Relaxed structures: PrB6

In PrB6, every Pr atom was replaced by Y or La. Each began in the structure of PrB6, and the atoms and the lattice relaxed within its symmetry.

PrB6 (Pm-3m), spin-polarized, relaxed in r2SCAN+rVV10 (VASP):
{"group": "Pm-3m", "cell": {"a": 4.118}, "sites": [["B", "6f", 0.1995, 0.5, 0.5], ["Pr", "1a", 0, 0, 0]]}
